Relaxed structures: Pb2ZrTiO6

In Pb2ZrTiO6, one Zr atom in 4 was replaced by Sc, V or Ta. All runs used one cell of 40 atoms, in which the atoms and the lattice relaxed.

Sc substituting for Zr in Pb2ZrTiO6 (I4mm), 1 in 4, relaxed in PBEsol (VASP):
{"group": "I4mm", "cell": {"a": 7.982, "c": 16.654}, "sites": [["O", "2a", 0, 0, 0.2512], ["O", "2a", 0, 0, 0.492], ["O", "2a", 0, 0, 0.7492], ["O", "2a", 0, 0, 0.9899], ["O", "4b", 0, 0.5, 0.241], ["O", "4b", 0, 0.5, 0.4989], ["O", "8d", 0, 0.2427, 0.877], ["O", "8d", 0, 0.2432, 0.3777], ["O", "8d", 0, 0.2577, 0.6264], ["O", "8d", 0, 0.2579, 0.1267], ["Pb", "8c", 0.2433, 0.2433, 0.2174], ["Pb", "8c", 0.2451, 0.2451, 0.9715], ["Sc", "2a", 0, 0, 0.1074], ["Ti", "2a", 0, 0, 0.3616], ["Ti", "2a", 0, 0, 0.858], ["Ti", "4b", 0, 0.5, 0.1089], ["Zr", "2a", 0, 0, 0.6093], ["Zr", "4b", 0, 0.5, 0.3581]]}

V substituting for Zr in Pb2ZrTiO6 (I4mm), 1 in 4, spin-polarized, relaxed in PBEsol (VASP):
{"group": "I4mm", "cell": {"a": 7.944, "c": 16.654}, "sites": [["O", "2a", 0, 0, 0.004], ["O", "2a", 0, 0, 0.2493], ["O", "2a", 0, 0, 0.4918], ["O", "2a", 0, 0, 0.7483], ["O", "4b", 0, 0.5, 0.2401], ["O", "4b", 0, 0.5, 0.4994], ["O", "8d", 0, 0.2409, 0.8803], ["O", "8d", 0, 0.2428, 0.377], ["O", "8d", 0, 0.2457, 0.1244], ["O", "8d", 0, 0.2588, 0.6255], ["Pb", "8c", 0.24, 0.24, 0.2172], ["Pb", "8c", 0.248, 0.248, 0.4728], ["Ti", "2a", 0, 0, 0.3591], ["Ti", "2a", 0, 0, 0.8545], ["Ti", "4b", 0, 0.5, 0.1084], ["V", "2a", 0, 0, 0.1039], ["Zr", "2a", 0, 0, 0.6097], ["Zr", "4b", 0, 0.5, 0.3574]]}

Ta substituting for Zr in Pb2ZrTiO6 (I4mm), 1 in 4, spin-polarized, relaxed in PBEsol (VASP):
{"group": "I4mm", "cell": {"a": 8.017, "c": 16.45}, "sites": [["O", "2a", 0, 0, 0.2448], ["O", "2a", 0, 0, 0.4891], ["O", "2a", 0, 0, 0.7491], ["O", "2a", 0, 0, 0.9977], ["O", "4b", 0, 0.5, 0.2399], ["O", "4b", 0, 0.5, 0.4986], ["O", "8d", 0, 0.242, 0.8777], ["O", "8d", 0, 0.2424, 0.3746], ["O", "8d", 0, 0.2486, 0.1244], ["O", "8d", 0, 0.2567, 0.6267], ["Pb", "8c", 0.2476, 0.2476, 0.4715], ["Pb", "8c", 0.2482, 0.2482, 0.7214], ["Ta", "2a", 0, 0, 0.111], ["Ti", "2a", 0, 0, 0.3578], ["Ti", "2a", 0, 0, 0.8595], ["Ti", "4b", 0, 0.5, 0.1104], ["Zr", "2a", 0, 0, 0.6083], ["Zr", "4b", 0, 0.5, 0.3595]]}
